Relaxed structures: Sr3Pd4Sb4

One point defect at a time was put into Sr3Pd4Sb4: Sr vacancy (12-fold site); Sb vacancy (5-fold site); Sr interstitial. The perfect cell has 33 atoms. Its lattice was held, and the atoms relaxed.

Sr3Pd4Sb4 (Immm), relaxed in r2SCAN:
{"group": "Immm", "cell": {"a": 4.589, "b": 4.64, "c": 26.406}, "sites": [["Pd", "4i", 0, 0, 0.2499], ["Pd", "4j", 0, 0.5, 0.4012], ["Sb", "4i", 0, 0, 0.4452], ["Sb", "4j", 0, 0.5, 0.3023], ["Sr", "2a", 0, 0, 0], ["Sr", "4j", 0, 0.5, 0.1512]]}

Sr3Pd4Sb4 (Immm), relaxed in PBEsol:
{"group": "Immm", "cell": {"a": 4.52, "b": 4.6, "c": 26.225}, "sites": [["Pd", "4i", 0, 0, 0.2503], ["Pd", "4j", 0, 0.5, 0.4016], ["Sb", "4i", 0, 0, 0.4452], ["Sb", "4j", 0, 0.5, 0.3028], ["Sr", "2a", 0, 0, 0], ["Sr", "4j", 0, 0.5, 0.1514]]}

A neutral Sr vacancy (12-fold site) in Sr3Pd4Sb4 (Immm), 33-atom cell, relaxed in r2SCAN:
{"group": "C2/m", "cell": {"a": 6.526, "b": 26.406, "c": 10.284, "beta": 107.87}, "sites": [["Pd", "4g", 0, 0.2494, 0], ["Pd", "4h", 0, 0.4027, 0.5], ["Pd", "8j", 0.1674, 0.2504, 0.3355], ["Pd", "8j", 0.1716, 0.0997, 0.8317], ["Sb", "4g", 0, 0.4467, 0], ["Sb", "4h", 0, 0.3035, 0.5], ["Sb", "8j", 0.1645, 0.0538, 0.3308], ["Sb", "8j", 0.1669, 0.1983, 0.8324], ["Sr", "4h", 0, 0.15, 0.5], ["Sr", "4i", 0.1644, 0.5, 0.3302], ["Sr", "8j", 0.1686, 0.3503, 0.8346]]}

A neutral Sr vacancy (12-fold site) in Sr3Pd4Sb4 (Immm), 33-atom cell, relaxed in PBEsol:
{"group": "C2/m", "cell": {"a": 6.449, "b": 26.225, "c": 10.143, "beta": 107.53}, "sites": [["Pd", "4g", 0, 0.2499, 0], ["Pd", "4h", 0, 0.4033, 0.5], ["Pd", "8j", 0.168, 0.2499, 0.3367], ["Pd", "8j", 0.1725, 0.0996, 0.8314], ["Sb", "4g", 0, 0.4467, 0], ["Sb", "4h", 0, 0.3043, 0.5], ["Sb", "8j", 0.1651, 0.0538, 0.3287], ["Sb", "8j", 0.1664, 0.1981, 0.8318], ["Sr", "4h", 0, 0.1499, 0.5], ["Sr", "4i", 0.1665, 0.5, 0.3312], ["Sr", "8j", 0.1681, 0.3496, 0.8348]]}

A neutral Sb vacancy (5-fold site) in Sr3Pd4Sb4 (Immm), 33-atom cell, relaxed in r2SCAN:
32
Lattice="4.5889 4.6396 0 9.1777 -4.6396 0 -2.2944 -2.3198 -13.2032" pbc="T T T"
Sb 4.577 -4.772 -11.749
Sb 9.189 -4.508 -11.749
Sb 4.589 0 -11.749
Pd 4.619 -2.376 -10.627
Pd -0.03 -2.264 -10.627
Sr 6.883 -4.64 -9.227
Sr 2.268 0.029 -9.235
Sr 6.91 -0.029 -9.235
Pd 9.178 -2.32 -8.611
Sb 4.645 -2.364 -7.974
Sb 4.532 2.364 -7.974
Pd 7.073 -2.306 -6.767
Pd 11.282 -2.334 -6.767
Pd 9.191 -4.435 -6.745
Pd 2.294 -2.32 -6.693
Pd 9.164 -0.204 -6.745
Pd 4.589 0 -6.629
Sb 6.883 -4.64 -5.415
Sb 2.278 0.007 -5.316
Sb 6.9 -0.007 -5.316
Sr 4.603 -2.345 -4.089
Sr 4.575 2.345 -4.089
Sr 9.178 -2.32 -4.029
Pd 11.472 0 -2.784
Pd 2.298 0.004 -2.691
Pd 6.88 -0.004 -2.691
Sb 6.85 -2.339 -1.486
Sb 2.328 2.339 -1.486
Sb 6.883 2.32 -1.487
Sr 9.205 -4.606 -0.033
Sr 4.589 0 -0.001
Sr 9.15 -0.034 -0.033

A neutral Sb vacancy (5-fold site) in Sr3Pd4Sb4 (Immm), 33-atom cell, relaxed in PBEsol:
32
Lattice="4.5202 4.6002 0 9.0404 -4.6002 0 -2.2601 -2.3001 -13.1126" pbc="T T T"
Sr 2.26 -2.3 -13.099
Sb 4.52 0 -11.668
Sb 4.495 -4.787 -11.605
Sb 9.065 -4.413 -11.605
Pd 4.535 -2.367 -10.558
Pd -0.015 -2.233 -10.558
Sr 6.78 -4.6 -9.148
Sr 2.262 0.014 -9.149
Sr 6.778 -0.014 -9.149
Pd 9.04 -2.3 -8.726
Sb 4.584 -2.361 -7.908
Sb 4.456 2.361 -7.908
Pd 9.056 -4.341 -6.75
Pd 7.025 -2.286 -6.76
Pd 11.056 -2.314 -6.76
Pd 9.024 -0.259 -6.75
Pd 2.26 -2.3 -6.613
Pd 4.52 0 -6.583
Sb 6.78 -4.6 -5.398
Sb 2.231 0.018 -5.269
Sb 6.809 -0.018 -5.269
Sr 4.542 -2.328 -4.069
Sr 4.498 2.328 -4.069
Sr 9.04 -2.3 -3.99
Pd 11.3 0 -2.779
Pd 2.261 0.019 -2.654
Pd 6.779 -0.019 -2.654
Sb 6.78 2.3 -1.476
Sb 6.729 -2.337 -1.449
Sb 2.312 2.337 -1.449
Sr 9.083 -4.549 -0.019
Sr 8.997 -0.051 -0.019

A neutral Sr interstitial in Sr3Pd4Sb4 (Immm), 33-atom cell, relaxed in r2SCAN:
34
Lattice="4.5889 4.6396 0 9.1777 -4.6396 0 -2.2944 -2.3198 -13.2032" pbc="T T T"
Sr 2.309 -2.276 -13.125
Sr -2.168 -2.22 -13.118
Sr 6.962 -2.238 -12.492
Sb 4.665 -4.56 -11.677
Sb 0.139 0.099 -11.716
Sb 4.597 0.057 -11.723
Pd 0.085 -2.245 -10.657
Pd 4.598 -2.242 -10.503
Pd 9.32 -2.238 -10.494
Sr 2.371 0.095 -9.165
Sr 6.953 -4.551 -9.134
Sr 6.966 0.079 -9.128
Sb 4.687 2.428 -8.077
Sb 4.674 -2.215 -7.916
Sb 9.269 -2.19 -7.901
Pd 9.143 -4.588 -6.678
Pd 4.66 0.197 -6.651
Pd 2.339 -2.357 -6.636
Pd 2.46 2.375 -6.622
Pd 6.973 -2.347 -6.548
Pd 9.233 0.16 -6.418
Sb 2.322 0.03 -5.32
Sb 6.939 0.049 -5.176
Sb 6.925 -4.662 -5.145
Sr 9.273 -2.601 -4.24
Sr 4.59 -1.923 -4.24
Sr 4.65 2.364 -4.023
Pd 2.344 0.058 -2.653
Pd 6.431 0.06 -2.56
Sr 9.242 0.055 -2.525
Pd 12.057 0.054 -2.538
Sb 6.942 -2.26 -1.421
Sb 11.498 -2.256 -1.438
Sb 6.989 2.369 -1.446

A neutral Sr interstitial in Sr3Pd4Sb4 (Immm), 33-atom cell, relaxed in PBEsol:
34
Lattice="4.5202 4.6002 0 9.0404 -4.6002 0 -2.2601 -2.3001 -13.1126" pbc="T T T"
Sr 2.268 -2.269 -13.036
Sr -2.13 -2.193 -13.02
Sr 6.853 -2.225 -12.421
Sb 4.59 -4.524 -11.605
Sb 0.156 0.099 -11.641
Sb 4.506 0.051 -11.649
Pd 0.082 -2.228 -10.597
Pd 4.519 -2.226 -10.435
Pd 9.183 -2.22 -10.427
Sr 6.847 -4.506 -9.081
Sr 2.333 0.092 -9.097
Sr 6.855 0.076 -9.076
Sb 4.607 2.405 -8.036
Sb 4.597 -2.199 -7.865
Sb 9.123 -2.172 -7.854
Pd 9.021 -4.554 -6.633
Pd 2.289 -2.324 -6.578
Pd 4.599 0.188 -6.609
Pd 2.412 2.365 -6.569
Pd 6.86 -2.314 -6.489
Pd 9.103 0.142 -6.393
Sb 2.292 0.034 -5.272
Sb 6.834 -4.613 -5.095
Sb 6.835 0.049 -5.129
Sr 9.141 -2.557 -4.206
Sr 4.517 -1.92 -4.205
Sr 4.582 2.342 -3.996
Pd 2.301 0.057 -2.626
Pd 6.313 0.059 -2.535
Sr 9.117 0.062 -2.503
Pd 11.924 0.05 -2.512
Sb 6.851 -2.24 -1.415
Sb 11.322 -2.234 -1.426
Sb 6.888 2.346 -1.435
